Relaxed structures: Ga4NPAs2

In Ga4NPAs2, one P atom in 4 was replaced by Si, S or Sb. All runs used one cell of 32 atoms, in which the atoms and the lattice relaxed.

Si substituting for P in Ga4NPAs2 (Pmm2), 1 in 4, relaxed in r2SCAN:
{"group": "Fmm2", "cell": {"a": 14.933, "b": 15.21, "c": 10.654}, "sites": [["As", "16e", 0.1242, 0.134, 0.4977], ["As", "16e", 0.1259, 0.1338, 0.9986], ["Ga", "8c", 0, 0.141, 0.1402], ["Ga", "8c", 0, 0.1412, 0.6443], ["Ga", "8d", 0.1244, 0, 0.382], ["Ga", "8d", 0.1256, 0, 0.8836], ["Ga", "16e", 0.125, 0.2496, 0.3422], ["Ga", "16e", 0.2493, 0.1416, 0.6413], ["N", "8b", 0.25, 0.25, 0.2466], ["N", "8c", 0, 0.2482, 0.2463], ["P", "4a", 0, 0, 0.248], ["P", "8d", 0.2498, 0, 0.2494], ["Si", "4a", 0, 0, 0.7483]]}

Si substituting for P in Ga4NPAs2 (Pmm2), 1 in 4, relaxed in PBEsol:
{"group": "Fmm2", "cell": {"a": 14.889, "b": 15.189, "c": 10.64}, "sites": [["As", "16e", 0.124, 0.1343, 0.4979], ["As", "16e", 0.1259, 0.1343, 0.9983], ["Ga", "8c", 0, 0.1409, 0.1404], ["Ga", "8c", 0, 0.1417, 0.6451], ["Ga", "8d", 0.1242, 0, 0.3823], ["Ga", "8d", 0.1259, 0, 0.8837], ["Ga", "16e", 0.1251, 0.2494, 0.3411], ["Ga", "16e", 0.2493, 0.1417, 0.6418], ["N", "8b", 0.25, 0.25, 0.247], ["N", "8c", 0, 0.2479, 0.2469], ["P", "4a", 0, 0, 0.2474], ["P", "8d", 0.2496, 0, 0.249], ["Si", "4a", 0, 0, 0.7479]]}

Si substituting for P in Ga4NPAs2 (Pmm2), 1 in 4, relaxed in HSE06:
{"group": "Fmm2", "cell": {"a": 14.927, "b": 15.238, "c": 10.686}, "sites": [["As", "16e", 0.1242, 0.1342, 0.4974], ["As", "16e", 0.1259, 0.134, 0.9986], ["Ga", "8c", 0, 0.1414, 0.1406], ["Ga", "8c", 0, 0.1417, 0.6444], ["Ga", "8d", 0.1245, 0, 0.3822], ["Ga", "8d", 0.1255, 0, 0.8843], ["Ga", "16e", 0.125, 0.2496, 0.3418], ["Ga", "16e", 0.2492, 0.1419, 0.6416], ["N", "8b", 0.25, 0.25, 0.2466], ["N", "8c", 0, 0.2482, 0.2465], ["P", "4a", 0, 0, 0.2477], ["P", "8d", 0.25, 0, 0.749], ["Si", "4a", 0, 0, 0.7473]]}

S substituting for P in Ga4NPAs2 (Pmm2), 1 in 4, relaxed in r2SCAN:
{"group": "Fmm2", "cell": {"a": 15.159, "b": 15.234, "c": 10.508}, "sites": [["As", "16e", 0.1241, 0.1347, 0.9986], ["As", "16e", 0.126, 0.1338, 0.5006], ["Ga", "8c", 0, 0.1396, 0.1419], ["Ga", "8c", 0, 0.15, 0.6353], ["Ga", "8d", 0.1251, 0, 0.3821], ["Ga", "8d", 0.1281, 0, 0.8841], ["Ga", "16e", 0.1254, 0.2494, 0.3395], ["Ga", "16e", 0.2491, 0.1419, 0.1414], ["N", "8b", 0.25, 0.25, 0.2477], ["N", "8c", 0, 0.2481, 0.2484], ["P", "4a", 0, 0, 0.2519], ["P", "8d", 0.2499, 0, 0.2492], ["S", "4a", 0, 0, 0.7506]]}

S substituting for P in Ga4NPAs2 (Pmm2), 1 in 4, relaxed in PBEsol:
{"group": "Fmm2", "cell": {"a": 15.124, "b": 15.203, "c": 10.488}, "sites": [["As", "16e", 0.124, 0.1352, 0.9986], ["As", "16e", 0.1262, 0.1342, 0.5004], ["Ga", "8c", 0, 0.1398, 0.1424], ["Ga", "8c", 0, 0.1494, 0.6359], ["Ga", "8d", 0.1253, 0, 0.3822], ["Ga", "8d", 0.1279, 0, 0.8842], ["Ga", "16e", 0.1253, 0.2494, 0.3386], ["Ga", "16e", 0.249, 0.142, 0.1417], ["N", "8b", 0.25, 0.25, 0.2483], ["N", "8c", 0, 0.2483, 0.2491], ["P", "4a", 0, 0, 0.2517], ["P", "8d", 0.25, 0, 0.7487], ["S", "4a", 0, 0, 0.7499]]}

S substituting for P in Ga4NPAs2 (Pmm2), 1 in 4, relaxed in HSE06:
{"group": "Fmm2", "cell": {"a": 15.178, "b": 15.256, "c": 10.528}, "sites": [["As", "16e", 0.1241, 0.1349, 0.9987], ["As", "16e", 0.1261, 0.134, 0.5006], ["Ga", "8c", 0, 0.1398, 0.1423], ["Ga", "8c", 0, 0.1504, 0.6354], ["Ga", "8d", 0.1252, 0, 0.3821], ["Ga", "8d", 0.1279, 0, 0.8839], ["Ga", "16e", 0.1254, 0.2494, 0.339], ["Ga", "16e", 0.249, 0.1422, 0.1417], ["N", "8b", 0.25, 0.25, 0.2478], ["N", "8c", 0, 0.2481, 0.2485], ["P", "4a", 0, 0, 0.2518], ["P", "8d", 0.25, 0, 0.2491], ["S", "4a", 0, 0, 0.7505]]}

Sb substituting for P in Ga4NPAs2 (Pmm2), 1 in 4, relaxed in r2SCAN:
{"group": "Fmm2", "cell": {"a": 15.209, "b": 15.315, "c": 10.599}, "sites": [["As", "16e", 0.126, 0.1348, 0.0008], ["As", "16e", 0.1261, 0.1342, 0.4978], ["Ga", "8c", 0, 0.138, 0.1401], ["Ga", "8c", 0, 0.1526, 0.6324], ["Ga", "8d", 0.1228, 0, 0.381], ["Ga", "8d", 0.136, 0, 0.8899], ["Ga", "16e", 0.1262, 0.2493, 0.342], ["Ga", "16e", 0.25, 0.1424, 0.1415], ["N", "8b", 0.25, 0.25, 0.2472], ["N", "8c", 0, 0.2452, 0.246], ["P", "4a", 0, 0, 0.2503], ["P", "8d", 0.2462, 0, 0.2501], ["Sb", "4a", 0, 0, 0.7478]]}

Sb substituting for P in Ga4NPAs2 (Pmm2), 1 in 4, relaxed in PBEsol:
{"group": "Fmm2", "cell": {"a": 15.171, "b": 15.29, "c": 10.578}, "sites": [["As", "16e", 0.1258, 0.1352, 0.0005], ["As", "16e", 0.1263, 0.1346, 0.498], ["Ga", "8c", 0, 0.1376, 0.1405], ["Ga", "8c", 0, 0.1532, 0.6326], ["Ga", "8d", 0.1227, 0, 0.3818], ["Ga", "8d", 0.1363, 0, 0.89], ["Ga", "16e", 0.1261, 0.2492, 0.3408], ["Ga", "16e", 0.2497, 0.1425, 0.142], ["N", "8b", 0.25, 0.25, 0.2478], ["N", "8c", 0, 0.2449, 0.2467], ["P", "4a", 0, 0, 0.2503], ["P", "8d", 0.2459, 0, 0.2495], ["Sb", "4a", 0, 0, 0.7469]]}

Sb substituting for P in Ga4NPAs2 (Pmm2), 1 in 4, relaxed in HSE06:
{"group": "Fmm2", "cell": {"a": 15.213, "b": 15.333, "c": 10.624}, "sites": [["As", "16e", 0.126, 0.1349, 0.0008], ["As", "16e", 0.1261, 0.1344, 0.4978], ["Ga", "8c", 0, 0.1382, 0.1404], ["Ga", "8c", 0, 0.1528, 0.6327], ["Ga", "8d", 0.1228, 0, 0.3812], ["Ga", "8d", 0.1359, 0, 0.8897], ["Ga", "16e", 0.1262, 0.2493, 0.3417], ["Ga", "16e", 0.2499, 0.1427, 0.1417], ["N", "8b", 0.25, 0.25, 0.2473], ["N", "8c", 0, 0.2453, 0.2461], ["P", "4a", 0, 0, 0.2501], ["P", "8d", 0.2462, 0, 0.2498], ["Sb", "4a", 0, 0, 0.7474]]}
